Relaxed structures: BaSrMgIn

Films of BaSrMgIn with (110) faces were cut to different thicknesses. Each has the bulk's composition, and bare surfaces. The in-plane lattice was held at the bulk's, and all atoms relaxed.

BaSrMgIn (F-43m), relaxed in r2SCAN+D3(BJ):
{"group": "F-43m", "cell": {"a": 8.346}, "sites": [["Ba", "4a", 0, 0, 0], ["In", "4d", 0.25, 0.25, 0.75], ["Mg", "4c", 0.25, 0.25, 0.25], ["Sr", "4b", 0, 0, 0.5]]}

The (110) surface of BaSrMgIn (F-43m), 5.8 Å film, relaxed in r2SCAN:
8
Lattice="8.4115 0 0 0 5.9479 0 0 0 15.9173" pbc="T T F"
Ba 4.082 2.974 5.86
Mg 6.85 0 6.692
In 1.629 0 6.988
Sr 0.056 2.974 7.008
Sr 4.261 0 8.909
In 5.835 2.974 8.93
Mg 2.644 2.974 9.226
Ba 8.288 0 10.057

The (110) surface of BaSrMgIn (F-43m), 5.8 Å film, relaxed in PBEsol:
8
Lattice="8.2567 0 0 0 5.8384 0 0 0 15.9173" pbc="T T F"
Ba 4.027 2.919 5.917
Mg 6.657 0 6.759
Sr 0.053 2.919 6.903
In 1.648 0 7.013
In 5.777 2.919 8.905
Sr 4.181 0 9.015
Mg 2.529 2.919 9.158
Ba 8.155 0 10

The (110) surface of BaSrMgIn (F-43m), 5.8 Å film, relaxed in r2SCAN+D3(BJ):
8
Lattice="8.3459 0 0 0 5.9014 0 0 0 15.9173" pbc="T T F"
Ba 4.057 2.951 5.846
Mg 6.78 0 6.722
In 1.627 0 6.997
Sr 0.055 2.951 6.968
Sr 4.227 0 8.949
In 5.8 2.951 8.92
Mg 2.607 2.951 9.195
Ba 8.23 0 10.071

The (110) surface of BaSrMgIn (F-43m), 8.8 Å film, relaxed in r2SCAN:
12
Lattice="8.4115 0 0 0 5.9479 0 0 0 18.8347" pbc="T T F"
Ba 4.124 2.974 6.292
Mg 6.339 0 6.497
Sr 0.044 2.974 6.578
In 2.094 0 6.697
Sr 4.242 0 9.417
Ba 8.378 0 9.417
Mg 2.263 2.974 9.417
In 6.179 2.974 9.417
In 2.094 0 12.138
Mg 6.339 0 12.338
Sr 0.044 2.974 12.257
Ba 4.124 2.974 12.543

The (110) surface of BaSrMgIn (F-43m), 8.8 Å film, relaxed in PBEsol:
12
Lattice="8.2567 0 0 0 5.8384 0 0 0 18.8347" pbc="T T F"
Ba 4.056 2.919 6.388
Mg 6.216 0 6.572
Sr 0.044 2.919 6.573
In 2.06 0 6.739
Sr 4.162 0 9.417
Ba 8.231 0 9.417
Mg 2.155 2.919 9.417
In 6.112 2.919 9.417
In 2.06 0 12.095
Mg 6.216 0 12.263
Sr 0.044 2.919 12.262
Ba 4.056 2.919 12.447

The (110) surface of BaSrMgIn (F-43m), 8.8 Å film, relaxed in r2SCAN+D3(BJ):
12
Lattice="8.3459 0 0 0 5.9014 0 0 0 18.8347" pbc="T T F"
Ba 4.089 2.951 6.272
Mg 6.28 0 6.52
Sr 0.046 2.951 6.583
In 2.083 0 6.697
Sr 4.207 0 9.417
Ba 8.316 0 9.417
Mg 2.261 2.951 9.417
In 6.123 2.951 9.417
In 2.083 0 12.137
Mg 6.28 0 12.315
Sr 0.046 2.951 12.252
Ba 4.089 2.951 12.562

The (110) surface of BaSrMgIn (F-43m), 11.7 Å film, relaxed in r2SCAN:
16
Lattice="8.4115 0 0 0 5.9479 0 0 0 21.752" pbc="T T F"
Ba 4.083 2.974 5.677
Sr 0.014 2.974 6.513
In 2.545 0 6.815
Mg 5.662 0 6.948
Mg 2.682 2.974 8.887
In 5.942 2.974 8.889
Ba 0.064 0 9.287
Sr 4.242 0 10.01
Sr 0.037 2.974 11.742
Ba 4.27 2.974 12.465
In 1.736 0 12.863
Mg 6.888 0 12.865
Mg 1.456 2.974 14.804
In 6.751 2.974 14.937
Sr 4.22 0 15.239
Ba 8.289 0 16.075

The (110) surface of BaSrMgIn (F-43m), 11.7 Å film, relaxed in PBEsol:
16
Lattice="8.2567 0 0 0 5.8384 0 0 0 21.752" pbc="T T F"
Ba 4.011 2.919 5.79
Sr 0.006 2.919 6.537
In 2.482 0 6.887
Mg 5.609 0 7.007
Mg 2.586 2.919 8.939
In 5.851 2.919 8.935
Ba 0.059 0 9.329
Sr 4.166 0 10.019
Sr 0.038 2.919 11.733
Ba 4.188 2.919 12.423
In 1.723 0 12.817
Mg 6.714 0 12.813
Mg 1.48 2.919 14.745
In 6.61 2.919 14.865
Sr 4.134 0 15.215
Ba 8.139 0 15.962

The (110) surface of BaSrMgIn (F-43m), 11.7 Å film, relaxed in r2SCAN+D3(BJ):
16
Lattice="8.3459 0 0 0 5.9014 0 0 0 21.752" pbc="T T F"
Ba 4.059 2.951 5.666
Sr 0.014 2.951 6.516
In 2.519 0 6.832
Mg 5.618 0 6.977
Mg 2.666 2.951 8.874
In 5.896 2.951 8.895
Ba 0.059 0 9.306
Sr 4.206 0 10.028
Sr 0.033 2.951 11.724
Ba 4.232 2.951 12.446
In 1.723 0 12.857
Mg 6.839 0 12.878
Mg 1.446 2.951 14.775
In 6.692 2.951 14.92
Sr 4.187 0 15.236
Ba 8.232 0 16.086
